Relaxed structures from a DFT study of Rh on Si's site in Si3N4 (P63/m)

They can include metastable forms and reference structures, such as a clean host or a free molecule. Learned potentials proposed many of the starting structures, and made any amorphous part.

A periodic cell (N48RhSi35, charge -1), relaxed in r2SCAN:
84
Lattice="3.8028 -6.5866 5.8122 -7.6055 0 5.8122 -3.8028 -6.5866 -5.8122" pbc="T T T"
N -2.764 -8.78 -2.184
N -2.388 -4.542 -2.173
Si -4.037 -4.019 -2.19
N -6.325 -6.458 -2.118
N -1.033 -11.26 -0.855
N -1.514 -6.736 -0.762
Si -3.546 -9.316 -0.735
N -5.121 -8.561 -0.702
N -9.04 -6.771 -0.72
Si -6.251 -5.464 -0.714
Si -1.586 -5.012 -0.738
N -4.816 -4.486 -0.698
N -1.389 -1.978 -0.744
N 0.121 -8.377 0.635
N -2.609 -8.889 0.726
N -7.594 -8.765 0.726
Si -5.993 -8.111 0.737
Si -8.987 -7.715 0.727
Si -1.373 -7.609 0.708
N -2.407 -4.576 0.733
Si -4.022 -3.943 0.727
N -3.819 -2.231 0.714
Si -2.229 -1.558 0.722
Rh -0.483 -10.178 0.765
N -6.207 -6.396 0.752
Si -2.473 -12.13 2.205
Si -5.404 -11.657 2.183
N -3.807 -11.013 2.164
Si -3.553 -9.32 2.184
N -5.123 -8.549 2.175
N -9.027 -6.766 2.176
N -1.497 -6.76 2.198
Si -6.236 -5.437 2.191
Si 1.408 -5.406 2.194
Si -9.23 -5.014 2.155
Si -1.588 -5.033 2.19
N -7.596 -4.388 2.197
N -4.814 -4.438 2.187
N 0.009 -4.383 2.182
Si -7.374 -2.681 2.185
Si 0.219 -2.668 2.175
N -1.375 -1.979 2.186
N -1.012 -11.368 2.332
N -6.2 -11.159 3.622
N -0.035 -8.852 3.575
N -7.601 -8.779 3.649
N -2.75 -8.82 3.623
Si 1.561 -8.154 3.595
Si -5.994 -8.108 3.641
Si -1.381 -7.764 3.619
Si -8.985 -7.723 3.621
N -6.199 -6.379 3.647
N 1.29 -6.443 3.581
N -2.419 -4.586 3.641
Si -4.011 -3.904 3.625
N -6.567 -2.18 3.639
N -3.801 -2.203 3.627
Si -5.174 -1.14 3.645
Si -7.813 -10.527 3.665
Si -2.204 -1.552 3.656
Si -5.431 -11.608 5.114
N -3.798 -10.986 5.088
Si -3.561 -9.286 5.082
N -5.093 -8.497 5.064
N -1.437 -6.812 5.075
Si 1.338 -5.525 5.071
Si -6.193 -5.39 5.079
Si -1.604 -5.081 5.088
N -7.589 -4.375 5.097
N -4.808 -4.368 5.071
N -0.012 -4.424 5.088
Si -7.394 -2.655 5.083
N -6.19 -11.067 6.54
N -2.764 -8.787 6.539
Si -5.865 -7.978 6.515
Si -1.377 -7.753 6.537
N 1.286 -6.455 6.536
N -6.032 -6.267 6.535
N -2.435 -4.622 6.537
Si -4.011 -3.899 6.543
N -6.584 -2.163 6.538
N -5.124 -8.51 7.983
N -1.432 -6.8 7.989
N -4.81 -4.381 7.997

A periodic cell (N48RhSi35, charge -1, atomic moments summing to 1.7 μB), relaxed in r2SCAN:
84
Lattice="3.8028 -6.5866 5.8122 -7.6055 0 5.8122 -3.8028 -6.5866 -5.8122" pbc="T T T"
N -2.769 -8.769 -2.182
N -2.384 -4.55 -2.157
N -6.319 -6.45 -2.119
Si -4.019 -3.983 -2.132
N -1.096 -11.156 -0.98
Si -3.548 -9.316 -0.734
N -5.122 -8.554 -0.704
N -9.036 -6.778 -0.728
N -1.492 -6.747 -0.747
Si -6.242 -5.454 -0.71
Si -1.579 -5.022 -0.723
N -4.815 -4.464 -0.663
N -1.379 -1.967 -0.742
N -2.627 -8.898 0.731
N -7.591 -8.766 0.711
N 0.086 -8.461 0.673
Si -5.992 -8.107 0.734
Si -8.983 -7.717 0.726
Si -1.374 -7.643 0.718
N -2.403 -4.578 0.742
Si -4.011 -3.927 0.748
N -3.804 -2.212 0.727
Si -2.214 -1.53 0.721
Rh -0.442 -10.317 0.78
N -6.208 -6.393 0.751
Si -2.47 -12.103 2.217
Si -5.405 -11.658 2.173
N -3.814 -11.009 2.164
Si -3.559 -9.314 2.185
N -5.127 -8.545 2.174
N -9.021 -6.775 2.183
N -1.494 -6.766 2.197
Si -6.23 -5.436 2.19
Si 1.406 -5.411 2.18
Si -9.217 -5.031 2.178
Si -1.583 -5.04 2.194
N -7.594 -4.389 2.196
N -4.815 -4.428 2.191
N 0.012 -4.381 2.184
Si -7.375 -2.68 2.185
Si 0.222 -2.665 2.177
N -1.368 -1.966 2.185
N -1.043 -11.285 2.434
N -6.208 -11.166 3.609
Si -7.816 -10.51 3.594
N -7.595 -8.775 3.62
N -2.758 -8.809 3.628
N -0.025 -8.833 3.614
Si -5.995 -8.105 3.637
Si 1.566 -8.144 3.599
Si -1.38 -7.761 3.624
Si -8.981 -7.728 3.629
N -6.198 -6.379 3.642
N 1.294 -6.441 3.572
N -2.421 -4.591 3.64
Si -4.01 -3.908 3.624
N -6.565 -2.181 3.636
N -3.796 -2.207 3.629
Si -5.169 -1.145 3.638
Si -2.202 -1.546 3.655
Si 1.345 -5.492 5.039
Si -5.428 -11.623 5.095
N -3.803 -10.984 5.089
Si -3.57 -9.281 5.085
N -5.115 -8.513 5.07
N -1.435 -6.81 5.078
Si -6.199 -5.401 5.077
Si -1.605 -5.082 5.085
N -7.586 -4.375 5.099
N -4.81 -4.382 5.061
N -0.022 -4.422 5.085
Si -7.39 -2.656 5.083
N -6.191 -11.136 6.548
N -2.765 -8.785 6.54
Si -5.912 -8.018 6.525
Si -1.377 -7.752 6.536
N 1.346 -6.412 6.528
N -6.088 -6.303 6.525
N -2.434 -4.62 6.528
Si -4.008 -3.898 6.512
N -6.581 -2.162 6.537
N -4.812 -4.384 7.94
N -5.132 -8.526 7.985
N -1.425 -6.799 7.985

A periodic cell (N48RhSi35, charge +1), relaxed in r2SCAN:
84
Lattice="3.8028 -6.5866 5.8122 -7.6055 0 5.8122 -3.8028 -6.5866 -5.8122" pbc="T T T"
N -2.761 -8.781 -2.178
N -2.393 -4.57 -2.155
N -6.234 -6.405 -2.15
Si -3.989 -3.939 -2.111
N -1.029 -11.143 -0.892
Si -3.571 -9.295 -0.741
N -5.129 -8.541 -0.707
N -9.024 -6.781 -0.725
N -1.462 -6.758 -0.738
Si -6.229 -5.441 -0.708
Si -1.574 -5.024 -0.713
N -4.818 -4.433 -0.685
N -1.37 -1.967 -0.732
Rh -0.387 -10.332 0.73
N -2.65 -8.893 0.73
N -7.591 -8.771 0.732
N 0.031 -8.557 0.719
Si -5.997 -8.102 0.732
Si -8.979 -7.728 0.727
Si -1.445 -7.625 0.729
N -6.201 -6.385 0.741
N -2.413 -4.59 0.741
N -3.797 -2.201 0.724
Si -2.204 -1.531 0.728
Si -4.011 -3.914 0.751
Si -2.479 -12.076 2.2
Si -5.399 -11.663 2.162
N -3.81 -10.994 2.167
Si -3.575 -9.296 2.197
N -5.134 -8.539 2.174
N -9.024 -6.78 2.184
N -1.469 -6.764 2.201
Si -6.224 -5.432 2.184
Si 1.386 -5.413 2.178
Si -9.199 -5.051 2.202
Si -1.59 -5.029 2.197
N -7.603 -4.389 2.184
N -4.822 -4.412 2.192
N 0.007 -4.381 2.185
Si -7.369 -2.679 2.187
Si 0.224 -2.665 2.176
N -1.362 -1.964 2.186
N -1.019 -11.167 2.342
N -6.2 -11.178 3.608
Si -7.781 -10.506 3.568
N -2.76 -8.796 3.634
N -0.007 -8.802 3.598
Si -5.991 -8.095 3.63
Si 1.593 -8.124 3.624
Si -8.984 -7.735 3.629
Si -1.383 -7.749 3.638
N -6.203 -6.378 3.637
N 1.359 -6.405 3.603
N -2.424 -4.589 3.642
Si -4.013 -3.901 3.633
N -6.568 -2.177 3.636
N -3.79 -2.191 3.643
Si -2.193 -1.534 3.648
Si -5.172 -1.149 3.636
N -7.592 -8.78 3.652
Si -5.399 -11.644 5.067
N -3.802 -10.98 5.091
Si -3.569 -9.274 5.09
N -5.139 -8.534 5.077
N -1.413 -6.8 5.084
Si 1.32 -5.485 5.066
Si -6.21 -5.408 5.073
Si -1.609 -5.075 5.085
N -7.588 -4.377 5.097
N -4.814 -4.397 5.076
N -0.015 -4.407 5.088
Si -7.381 -2.659 5.087
N -6.206 -11.152 6.54
N -2.77 -8.771 6.541
Si -5.89 -8.036 6.535
Si -1.373 -7.747 6.541
N 1.382 -6.396 6.537
N -6.16 -6.345 6.53
N -2.431 -4.616 6.532
Si -4.008 -3.899 6.519
N -6.574 -2.167 6.54
N -5.145 -8.54 7.993
N -1.404 -6.795 7.989
N -4.816 -4.407 7.96

A periodic cell (N48RhSi35, charge +3), relaxed in r2SCAN:
84
Lattice="3.8028 -6.5866 5.8122 -7.6055 0 5.8122 -3.8028 -6.5866 -5.8122" pbc="T T T"
N -2.768 -8.793 -2.178
N -6.228 -6.405 -2.155
N -2.42 -4.593 -2.161
Si -3.997 -3.925 -2.094
N -1.048 -11.098 -0.868
Si -3.586 -9.29 -0.741
N -5.146 -8.548 -0.711
N -9.018 -6.798 -0.731
N -1.459 -6.771 -0.736
Si -6.22 -5.449 -0.702
Si -1.596 -5.04 -0.71
N -4.83 -4.425 -0.683
N -1.376 -1.971 -0.734
Rh -0.335 -10.381 0.743
N -2.685 -8.887 0.729
N -7.598 -8.778 0.731
N 0.017 -8.593 0.712
Si -5.997 -8.104 0.73
Si -8.994 -7.739 0.727
Si -1.472 -7.64 0.729
N -6.209 -6.391 0.74
N -2.424 -4.597 0.739
N -3.803 -2.203 0.716
Si -2.201 -1.536 0.725
Si -4.016 -3.922 0.755
Si -2.51 -12.088 2.195
N -3.835 -10.998 2.175
Si -3.592 -9.289 2.191
N -5.152 -8.548 2.176
N -9.026 -6.793 2.182
N -1.464 -6.774 2.196
Si -6.216 -5.443 2.182
Si 1.379 -5.416 2.175
Si -9.197 -5.074 2.218
Si -1.6 -5.038 2.192
N -7.606 -4.395 2.182
N -4.831 -4.411 2.192
N -0.002 -4.389 2.18
Si -7.377 -2.672 2.182
Si 0.217 -2.672 2.174
N -1.368 -1.97 2.183
N -1.067 -11.114 2.335
N -6.222 -11.199 3.611
Si -7.79 -10.499 3.556
N -2.767 -8.809 3.63
N -0.008 -8.796 3.594
Si -5.993 -8.095 3.629
Si 1.602 -8.12 3.624
Si -9.004 -7.739 3.632
Si -1.397 -7.746 3.632
N -6.209 -6.383 3.634
N 1.377 -6.399 3.61
N -2.431 -4.599 3.64
Si -4.019 -3.917 3.632
N -6.576 -2.184 3.63
N -3.795 -2.2 3.637
Si -2.193 -1.545 3.641
Si -5.183 -1.163 3.628
N -7.6 -8.78 3.651
Si -5.395 -11.671 5.051
N -3.806 -10.99 5.094
Si -3.576 -9.27 5.089
N -5.154 -8.552 5.075
N -1.414 -6.805 5.08
Si 1.301 -5.491 5.07
Si -6.222 -5.416 5.07
Si -1.624 -5.084 5.082
N -7.606 -4.384 5.08
N -4.83 -4.398 5.074
N -0.026 -4.409 5.09
Si -7.391 -2.661 5.084
N -6.194 -11.182 6.536
N -2.778 -8.777 6.538
Si -5.893 -8.037 6.533
Si -1.386 -7.751 6.533
N -6.177 -6.353 6.529
N 1.391 -6.395 6.538
N -2.447 -4.627 6.529
Si -4.021 -3.915 6.514
N -6.581 -2.179 6.536
N -5.159 -8.553 7.988
N -1.399 -6.805 7.986
Si -1.622 -5.093 7.967
N -4.826 -4.405 7.961

A periodic cell (N48RhSi35, charge -3), relaxed in r2SCAN:
84
Lattice="3.8028 -6.5866 5.8122 -7.6055 0 5.8122 -3.8028 -6.5866 -5.8122" pbc="T T T"
N -2.792 -8.714 -2.176
N -6.187 -6.41 -2.194
N -2.349 -4.592 -2.14
N -1.178 -10.933 -0.9
Si -6.131 -5.411 -0.763
N -4.71 -4.454 -0.756
Si -3.567 -9.267 -0.71
N -5.176 -8.58 -0.735
N -8.966 -6.801 -0.748
N -1.364 -6.798 -0.703
Si -1.556 -5.075 -0.711
N -1.346 -1.947 -0.712
N -7.581 -8.766 0.709
N -2.82 -8.701 0.72
Si -8.95 -7.708 0.732
N -6.15 -6.383 0.71
N -2.369 -4.598 0.743
Si -3.958 -3.923 0.679
N -3.776 -2.19 0.74
Si -2.19 -1.49 0.733
Si -5.953 -8.123 0.755
Si -1.37 -7.774 0.756
N -0.002 -8.756 0.858
Rh -0.251 -10.75 1.164
N -4.02 -11.05 2.1
N -4.771 -4.417 2.144
Si -2.593 -11.977 2.213
Si -3.385 -9.427 2.23
N -5.126 -8.608 2.185
N -8.984 -6.785 2.198
N -1.406 -6.773 2.199
Si -6.171 -5.442 2.169
Si 1.406 -5.436 2.178
Si -1.565 -5.066 2.193
Si -9.157 -5.032 2.183
N -7.521 -4.395 2.235
N 0.025 -4.38 2.196
Si -7.375 -2.688 2.199
Si 0.236 -2.663 2.192
N -1.361 -1.981 2.177
N -1.784 -10.523 2.542
Si -0.212 -10.466 3.432
N -6.283 -11.253 3.637
N -7.581 -8.776 3.612
Si -5.968 -8.142 3.615
Si 1.584 -8.11 3.64
N -6.139 -6.397 3.624
N 1.38 -6.399 3.614
N -2.422 -4.621 3.637
Si -4 -3.918 3.605
N -3.789 -2.208 3.61
Si -2.197 -1.533 3.635
Si -5.171 -1.172 3.636
Si -7.851 -10.494 3.653
N 0.001 -8.746 3.703
N -2.876 -8.562 3.704
Si -8.955 -7.741 3.65
Si -1.378 -7.72 3.659
N -6.568 -2.185 3.655
Si -5.319 -11.643 5.043
N -3.709 -10.962 4.982
N -4.838 -4.38 5.044
Si -3.597 -9.234 5.092
N -5.196 -8.587 5.108
N -1.379 -6.777 5.123
Si -6.201 -5.454 5.079
Si 1.381 -5.393 5.055
Si -1.608 -5.066 5.102
N -7.567 -4.395 5.126
N -0.042 -4.388 5.094
Si -7.377 -2.678 5.103
N -5.938 -11.17 6.493
Si -1.372 -7.763 6.54
N -6.155 -6.396 6.533
N -2.531 -4.681 6.504
Si -4.047 -3.884 6.508
N -6.562 -2.153 6.548
N -2.774 -8.776 6.553
Si -6.037 -8.165 6.568
N 1.454 -6.344 6.562
N -4.829 -4.382 7.945
N -5.141 -8.555 8.021
N -1.458 -6.833 7.992
Si -1.745 -5.117 7.974

A periodic cell (N48RhSi35, charge -3, atomic moments summing to 1.7 μB), relaxed in r2SCAN:
84
Lattice="3.8028 -6.5866 5.8122 -7.6055 0 5.8122 -3.8028 -6.5866 -5.8122" pbc="T T T"
N -2.784 -8.729 -2.173
N -6.183 -6.416 -2.191
N -2.372 -4.588 -2.158
N -1.101 -11.048 -0.924
N -8.967 -6.801 -0.751
Si -6.145 -5.409 -0.765
Si -3.567 -9.266 -0.71
N -5.17 -8.575 -0.728
N -1.409 -6.777 -0.718
Si -1.566 -5.061 -0.72
N -4.707 -4.468 -0.7
N -1.355 -1.953 -0.728
N -7.581 -8.766 0.707
N -2.8 -8.721 0.725
Si -8.953 -7.706 0.731
Si -1.358 -7.745 0.745
N -6.162 -6.38 0.712
N -2.363 -4.585 0.748
Si -3.962 -3.934 0.723
N -3.789 -2.209 0.746
Si -2.204 -1.512 0.723
N -0.001 -8.675 0.79
Si -5.965 -8.114 0.751
Rh -0.42 -10.804 1.092
N -3.944 -11.036 2.1
Si -2.502 -11.985 2.191
Si -3.436 -9.381 2.223
N -5.128 -8.595 2.183
N -8.972 -6.796 2.206
N -1.436 -6.761 2.2
Si -6.187 -5.444 2.173
Si 1.421 -5.426 2.172
Si -9.174 -5.052 2.17
Si -1.554 -5.055 2.197
N -7.543 -4.398 2.226
N -4.775 -4.433 2.173
N 0.035 -4.375 2.188
Si -7.387 -2.687 2.19
Si 0.238 -2.659 2.187
N -1.36 -1.977 2.173
N -1.684 -10.577 2.662
Si -0.208 -10.468 3.544
N -6.236 -11.222 3.628
Si -7.819 -10.503 3.639
N -7.581 -8.78 3.618
Si -5.975 -8.136 3.625
Si 1.581 -8.107 3.621
Si -1.382 -7.717 3.65
N -6.153 -6.393 3.63
N 1.354 -6.404 3.592
N -2.409 -4.6 3.641
Si -3.994 -3.913 3.618
N -6.572 -2.179 3.643
N -3.789 -2.205 3.609
Si -2.196 -1.532 3.634
Si -5.17 -1.165 3.631
N -0.001 -8.75 3.706
N -2.87 -8.584 3.695
Si -8.955 -7.743 3.654
N -3.732 -10.966 5.015
Si 1.383 -5.425 5.049
Si -5.349 -11.642 5.08
Si -3.601 -9.239 5.095
N -5.189 -8.575 5.107
N -1.394 -6.777 5.114
Si -6.197 -5.439 5.081
Si -1.591 -5.062 5.1
N -7.572 -4.385 5.107
N -4.824 -4.38 5.051
N -0.019 -4.388 5.083
Si -7.379 -2.667 5.095
N -6.031 -11.224 6.522
Si -1.37 -7.758 6.539
N -6.119 -6.36 6.529
N 1.366 -6.392 6.529
N -2.491 -4.653 6.512
Si -4.027 -3.887 6.511
N -6.564 -2.149 6.542
N -2.775 -8.772 6.551
Si -6.054 -8.131 6.553
N -4.807 -4.38 7.947
N -5.15 -8.552 8.004
N -1.445 -6.821 7.989
Si -1.682 -5.097 7.977

A periodic cell (N48RhSi35, charge -2, atomic moments summing to 0.9 μB), relaxed in r2SCAN:
84
Lattice="3.8028 -6.5866 5.8122 -7.6055 0 5.8122 -3.8028 -6.5866 -5.8122" pbc="T T T"
N -2.775 -8.767 -2.185
N -2.363 -4.523 -2.163
Si -4.024 -4.033 -2.177
N -6.385 -6.477 -2.1
N -1.108 -11.112 -0.927
N -1.556 -6.729 -0.767
Si -3.536 -9.322 -0.728
N -5.122 -8.562 -0.702
N -9.051 -6.774 -0.723
Si -6.254 -5.463 -0.712
Si -1.585 -5.015 -0.731
N -4.814 -4.485 -0.674
N -1.384 -1.974 -0.748
N 0.118 -8.367 0.465
N -2.638 -8.873 0.74
N -7.593 -8.762 0.701
Si -5.991 -8.109 0.738
Si -8.987 -7.712 0.728
Si -1.35 -7.641 0.687
N -2.398 -4.571 0.744
Si -4.014 -3.94 0.736
N -3.811 -2.225 0.715
Si -2.222 -1.541 0.714
N -6.207 -6.395 0.758
Rh -0.491 -10.203 0.932
Si -2.471 -12.136 2.217
Si -5.406 -11.653 2.189
N -3.806 -11.012 2.17
Si -3.556 -9.313 2.182
N -5.127 -8.547 2.179
N -9.022 -6.769 2.179
N -1.48 -6.772 2.186
Si -6.231 -5.437 2.197
Si 1.426 -5.405 2.198
Si -9.219 -5.019 2.164
Si -1.577 -5.048 2.19
N -7.585 -4.387 2.207
N -4.809 -4.442 2.188
N 0.016 -4.384 2.189
Si -7.38 -2.679 2.181
Si 0.217 -2.667 2.18
N -1.378 -1.974 2.184
N -0.988 -11.482 2.439
N -6.213 -11.159 3.625
Si -7.828 -10.493 3.645
N -0.03 -8.856 3.581
N -7.599 -8.762 3.587
N -2.742 -8.826 3.621
Si 1.562 -8.15 3.585
Si -6 -8.105 3.648
Si -1.375 -7.77 3.608
Si -8.987 -7.72 3.625
N 1.303 -6.443 3.584
N -2.419 -4.602 3.64
Si -4.007 -3.916 3.621
N -6.569 -2.179 3.636
N -3.804 -2.217 3.62
Si -5.169 -1.141 3.643
N -6.193 -6.374 3.653
Si -2.21 -1.556 3.661
Si -5.447 -11.606 5.128
N -3.803 -10.986 5.093
Si -3.558 -9.288 5.079
N -5.076 -8.493 5.057
N -1.441 -6.819 5.07
Si 1.371 -5.481 5.059
Si -6.191 -5.396 5.09
Si -1.6 -5.088 5.089
N -7.584 -4.377 5.108
N -4.805 -4.372 5.064
N -0.023 -4.426 5.091
Si -7.392 -2.657 5.083
N -2.757 -8.793 6.539
Si -5.909 -7.998 6.496
Si -1.375 -7.755 6.534
N 1.305 -6.436 6.523
N -6.03 -6.274 6.542
N -2.433 -4.624 6.535
Si -4.007 -3.896 6.528
N -6.586 -2.163 6.54
N -6.188 -11.102 6.564
N -5.132 -8.517 7.971
N -1.431 -6.799 7.985
N -4.804 -4.366 7.966

A periodic cell (N48RhSi35, charge -2, atomic moments summing to 2.6 μB), relaxed in r2SCAN:
84
Lattice="3.8028 -6.5866 5.8122 -7.6055 0 5.8122 -3.8028 -6.5866 -5.8122" pbc="T T T"
N -2.789 -8.749 -2.165
N -2.367 -4.558 -2.166
N -6.312 -6.447 -2.124
Si -4.003 -3.975 -2.129
N -1.112 -11.173 -1.011
Si -3.581 -9.278 -0.713
N -5.172 -8.568 -0.713
N -8.994 -6.806 -0.735
N -1.476 -6.743 -0.738
Si -6.205 -5.449 -0.716
Si -1.571 -5.026 -0.723
N -1.376 -1.955 -0.733
N -4.774 -4.477 -0.645
Rh -0.392 -10.381 0.732
N -7.596 -8.773 0.717
N -2.787 -8.733 0.735
Si -6.004 -8.107 0.741
Si -8.976 -7.717 0.737
Si -1.409 -7.647 0.741
N -2.379 -4.565 0.749
N -3.8 -2.207 0.739
Si -2.214 -1.513 0.727
N 0.045 -8.427 0.763
N -6.191 -6.39 0.754
Si -3.987 -3.925 0.758
Si -2.463 -12.064 2.223
Si -5.399 -11.654 2.181
N -3.82 -10.984 2.156
Si -3.585 -9.277 2.185
N -5.175 -8.56 2.196
N -8.98 -6.803 2.211
N -1.506 -6.747 2.223
Si -6.204 -5.44 2.199
Si 1.415 -5.408 2.187
Si -9.165 -5.061 2.176
Si -1.571 -5.034 2.205
N -7.553 -4.389 2.231
N -4.787 -4.442 2.197
N 0.022 -4.371 2.194
Si -7.38 -2.679 2.191
Si 0.221 -2.655 2.19
N -1.37 -1.962 2.186
N -1.088 -11.208 2.471
N -6.19 -11.186 3.629
Si -7.8 -10.528 3.608
N -2.783 -8.767 3.633
Si 1.56 -8.138 3.607
Si -1.381 -7.752 3.632
N 1.277 -6.44 3.575
Si -3.998 -3.91 3.628
N -6.571 -2.17 3.642
N -3.802 -2.212 3.61
Si -2.217 -1.541 3.65
Si -5.167 -1.153 3.634
N -7.6 -8.791 3.655
N -0.024 -8.825 3.657
Si -6.01 -8.115 3.662
Si -8.977 -7.742 3.657
N -6.181 -6.384 3.655
N -2.409 -4.58 3.652
Si 1.336 -5.478 5.043
Si -5.362 -11.653 5.103
N -3.752 -10.978 5.058
Si -3.577 -9.272 5.088
N -5.138 -8.531 5.098
N -1.428 -6.8 5.091
Si -6.192 -5.4 5.087
Si -1.598 -5.072 5.098
N -7.578 -4.369 5.111
N -4.806 -4.375 5.061
N -0.025 -4.398 5.099
Si -7.39 -2.649 5.091
N -6.062 -11.24 6.546
N -2.766 -8.779 6.546
Si -5.963 -8.024 6.547
Si -1.374 -7.75 6.541
N 1.343 -6.397 6.539
N -6.061 -6.294 6.532
N -2.437 -4.624 6.537
Si -4.005 -3.899 6.518
N -6.585 -2.147 6.547
N -4.801 -4.382 7.944
N -5.137 -8.531 7.996
N -1.418 -6.797 7.988

A periodic cell (N48RhSi35, atomic moments summing to 0.9 μB), relaxed in r2SCAN:
84
Lattice="3.8028 -6.5866 5.8122 -7.6055 0 5.8122 -3.8028 -6.5866 -5.8122" pbc="T T T"
N -2.761 -8.776 -2.179
N -2.391 -4.561 -2.165
N -6.276 -6.43 -2.135
Si -4.013 -3.977 -2.148
N -1.038 -11.206 -0.882
Si -3.556 -9.302 -0.736
N -5.124 -8.549 -0.703
N -9.029 -6.774 -0.721
N -1.471 -6.747 -0.746
Si -6.239 -5.451 -0.711
Si -1.578 -5.017 -0.725
N -4.816 -4.458 -0.691
N -1.378 -1.969 -0.737
Rh -0.424 -10.261 0.737
N -2.625 -8.888 0.729
N -7.591 -8.768 0.732
N 0.084 -8.469 0.71
Si -5.993 -8.105 0.736
Si -8.981 -7.72 0.729
Si -1.403 -7.616 0.725
N -6.203 -6.39 0.746
N -2.41 -4.584 0.737
Si -4.015 -3.927 0.739
N -3.806 -2.215 0.721
Si -2.215 -1.542 0.726
Si -2.477 -12.099 2.203
Si -5.401 -11.659 2.173
N -3.809 -11.001 2.165
Si -3.561 -9.305 2.192
N -5.127 -8.543 2.176
N -9.022 -6.773 2.182
N -1.48 -6.758 2.203
Si -6.227 -5.434 2.187
Si 1.394 -5.409 2.184
Si -9.21 -5.031 2.177
Si -1.589 -5.028 2.195
N -7.596 -4.387 2.193
N -4.817 -4.422 2.19
N 0.008 -4.378 2.185
Si -7.367 -2.678 2.188
Si 0.223 -2.663 2.177
N -1.367 -1.968 2.186
N -1.026 -11.249 2.337
N -6.2 -11.169 3.616
Si -7.799 -10.523 3.612
N -2.754 -8.803 3.63
N -0.019 -8.827 3.591
Si -5.99 -8.102 3.637
Si 1.578 -8.137 3.611
Si -1.379 -7.754 3.631
Si -8.98 -7.728 3.628
N -6.201 -6.378 3.641
N 1.316 -6.425 3.589
N -2.421 -4.586 3.643
Si -4.01 -3.9 3.629
N -6.564 -2.177 3.639
N -3.793 -2.194 3.637
Si -5.171 -1.142 3.642
N -7.595 -8.784 3.659
Si -2.196 -1.541 3.653
Si -5.412 -11.625 5.092
N -3.798 -10.981 5.088
Si -3.564 -9.277 5.087
N -5.116 -8.512 5.075
N -1.421 -6.804 5.082
Si 1.327 -5.505 5.064
Si -6.202 -5.397 5.075
Si -1.606 -5.076 5.088
N -7.587 -4.372 5.096
N -4.811 -4.38 5.072
N -0.013 -4.413 5.09
Si -7.386 -2.654 5.086
N -6.186 -11.102 6.54
N -2.765 -8.777 6.541
Si -5.875 -8.004 6.532
Si -1.373 -7.749 6.54
N 1.336 -6.422 6.537
N -6.1 -6.304 6.529
N -2.434 -4.619 6.535
Si -4.01 -3.899 6.529
N -6.578 -2.163 6.54
N -5.128 -8.52 7.993
N -1.415 -6.796 7.99
N -4.814 -4.394 7.975

A periodic cell (N48RhSi35, charge +2, atomic moments summing to 0.8 μB), relaxed in r2SCAN:
84
Lattice="3.8028 -6.5866 5.8122 -7.6055 0 5.8122 -3.8028 -6.5866 -5.8122" pbc="T T T"
N -2.754 -8.789 -2.177
N -6.212 -6.403 -2.153
N -2.403 -4.584 -2.159
Si -3.983 -3.922 -2.096
N -1.037 -11.106 -0.877
Si -3.571 -9.291 -0.74
N -5.127 -8.542 -0.708
N -9.013 -6.788 -0.726
N -1.452 -6.764 -0.735
Si -6.216 -5.442 -0.704
Si -1.576 -5.03 -0.711
N -4.816 -4.423 -0.683
N -1.363 -1.968 -0.732
Rh -0.344 -10.368 0.735
N -2.657 -8.891 0.731
N -7.585 -8.772 0.738
N 0.033 -8.582 0.715
Si -5.989 -8.101 0.732
Si -8.976 -7.733 0.728
Si -1.451 -7.632 0.73
N -6.194 -6.385 0.74
N -2.411 -4.593 0.74
N -3.789 -2.199 0.717
Si -2.193 -1.535 0.728
Si -4.005 -3.912 0.756
Si -2.495 -12.083 2.198
Si -5.404 -11.671 2.159
N -3.815 -10.993 2.174
Si -3.576 -9.291 2.196
N -5.133 -8.541 2.176
N -9.019 -6.786 2.185
N -1.454 -6.767 2.197
Si -6.211 -5.434 2.184
Si 1.39 -5.412 2.176
Si -9.183 -5.063 2.213
Si -1.587 -5.03 2.195
N -7.596 -4.39 2.182
N -4.818 -4.407 2.193
N 0.011 -4.385 2.184
Si -7.362 -2.676 2.185
Si 0.23 -2.669 2.175
N -1.354 -1.966 2.185
N -1.042 -11.122 2.336
N -6.208 -11.19 3.612
Si -7.776 -10.494 3.556
N -2.752 -8.801 3.633
N 0.004 -8.793 3.591
Si -5.98 -8.09 3.63
Si 1.611 -8.12 3.625
Si -8.987 -7.735 3.632
Si -1.382 -7.743 3.636
N -6.197 -6.377 3.636
N 1.384 -6.399 3.608
N -2.419 -4.593 3.641
Si -4.007 -3.905 3.633
N -6.563 -2.178 3.633
N -3.782 -2.193 3.643
Si -2.184 -1.54 3.646
Si -5.167 -1.155 3.633
N -7.586 -8.776 3.657
Si -5.383 -11.658 5.057
N -3.795 -10.983 5.09
Si -3.561 -9.271 5.09
N -5.137 -8.542 5.077
N -1.4 -6.798 5.083
Si 1.311 -5.489 5.07
Si -6.209 -5.409 5.071
Si -1.609 -5.076 5.085
N -7.59 -4.379 5.088
N -4.815 -4.395 5.076
N -0.012 -4.406 5.092
Si -7.375 -2.66 5.085
N -6.186 -11.168 6.54
N -2.764 -8.771 6.54
Si -5.879 -8.035 6.534
Si -1.368 -7.747 6.537
N 1.403 -6.393 6.538
N -6.162 -6.349 6.53
N -2.431 -4.62 6.532
Si -4.005 -3.903 6.515
N -6.568 -2.173 6.539
N -5.143 -8.546 7.991
N -1.39 -6.798 7.988
N -4.813 -4.403 7.96
